Relaxed structures: KLaTi2O6

A uniaxial stress strained KLaTi2O6 along [100]. Positive strain is tensile. The atoms and the rest of the lattice relaxed, so that the only stress is the imposed one.

KLaTi2O6 (Amm2), -2% uniaxial strain along [100], relaxed in PBEsol (VASP):
{"group": "Amm2", "cell": {"a": 7.648, "b": 5.537, "c": 5.546}, "sites": [["K", "2b", 0.5, 0, 0.0004], ["La", "2a", 0, 0, 0.008], ["O", "2a", 0, 0, 0.4809], ["O", "2b", 0.5, 0, 0.4907], ["O", "8f", 0.2285, 0.2487, 0.7412], ["Ti", "4c", 0.2548, 0, 0.5074]]}

KLaTi2O6 (Amm2), -1% uniaxial strain along [100], relaxed in PBEsol (VASP):
{"group": "Amm2", "cell": {"a": 7.726, "b": 5.515, "c": 5.518}, "sites": [["K", "2b", 0.5, 0, 0.9985], ["La", "2a", 0, 0, 0.0025], ["O", "2a", 0, 0, 0.4884], ["O", "2b", 0.5, 0, 0.4939], ["O", "8f", 0.2286, 0.2496, 0.7431], ["Ti", "4c", 0.2554, 0, 0.5022]]}

KLaTi2O6 (Amm2), +1% uniaxial strain along [100], relaxed in PBEsol (VASP):
{"group": "Amm2", "cell": {"a": 7.882, "b": 5.48, "c": 5.48}, "sites": [["K", "2b", 0.5, 0, 0.9969], ["La", "2a", 0, 0, 0.9984], ["O", "2a", 0, 0, 0.4938], ["O", "2b", 0.5, 0, 0.4958], ["O", "8f", 0.2287, 0.2499, 0.2448], ["Ti", "4c", 0.2569, 0, 0.4979]]}

KLaTi2O6 (Amm2), +2% uniaxial strain along [100], relaxed in PBEsol (VASP):
{"group": "Amm2", "cell": {"a": 7.96, "b": 5.466, "c": 5.466}, "sites": [["K", "2b", 0.5, 0, 0.9955], ["La", "2a", 0, 0, 0.9948], ["O", "2a", 0, 0, 0.497], ["O", "2b", 0.5, 0, 0.496], ["O", "8f", 0.2288, 0.2499, 0.7467], ["Ti", "4c", 0.2578, 0, 0.4949]]}

KLaTi2O6 (Amm2), +2% uniaxial strain along [100], other dimensions held, relaxed in PBEsol (VASP):
{"group": "Amm2", "cell": {"a": 7.96, "b": 5.497, "c": 5.497}, "sites": [["K", "2b", 0.5, 0, 0.9983], ["La", "2a", 0, 0, 0.0017], ["O", "2a", 0, 0, 0.4907], ["O", "2b", 0.5, 0, 0.4959], ["O", "8f", 0.2285, 0.2498, 0.243], ["Ti", "4c", 0.2572, 0, 0.5007]]}
